Crystal record: Al3V3As8 (P-6)

This crystal was modelled from Al3V3N8 (P-6; itself made from Si3N4 by substitution) by replacing N by As.

Structure relaxed by PBEsol in the program VASP. Also run on that structure: SCAN (VASP). Relaxed separately: the machine-learned potential MACE-MPA-0.

Computing times, on virtual CPUs of a shared server
Method | k-points | One run
PBEsol (VASP) | 4×4×8 | 2.2 min on 4 CPUs
SCAN (VASP) | 4×4×8 | 5.7 min on 4 CPUs
MACE-MPA-0 | n/a | under 1 s on 1 CPU
One run is the wall time to compute the 14-atom cell from scratch, at fixed geometry with those k-points, plus any analysis of its bands, orbitals and charges, which differs between methods.

An atom moved by 1.0 Å as the cell relaxed, so its bonds may not be those that it was built with. A machine-learned potential finds that this structure, once disturbed, distorts and gains at least 190 meV per atom. The density of states is a broadened average over interpolated bands, and can be 20% or more from the value at the Fermi level itself.

data_Al3V3As8
_symmetry_space_group_name_H-M 'P-6'
_symmetry_Int_Tables_number 174
_cell_length_a 10.041
_cell_length_b 10.041
_cell_length_c 3.85
_cell_angle_alpha 90
_cell_angle_beta 90
_cell_angle_gamma 120
loop_
_atom_site_label
_atom_site_fract_x
_atom_site_fract_y
_atom_site_fract_z
As1 0.3333 0.6667 0.5
As2 0.6667 0.3333 0
As3 0.3277 0.3961 0.5
As4 0.3009 0.0181 0
Al1 0.4157 0.3101 0
V1 0.0904 0.4307 0.5

Property | Method and value
Formation energy (eV/atom) | PBEsol gives 0.092, MACE-MPA-0 gives 0.033
Volume per atom (Å³) | PBEsol gives 24.02, MACE-MPA-0 gives 25.99
Density of states within 0.4 eV of E_F (states/eV per atom) | PBEsol gives 0.46, SCAN gives 0.38

It has no band gap in PBEsol, and the states at the Fermi level are mainly V d.

At 0 K, MACE-MPA-0 finds it unstable against strain. In PBEsol it is unstable against its elements.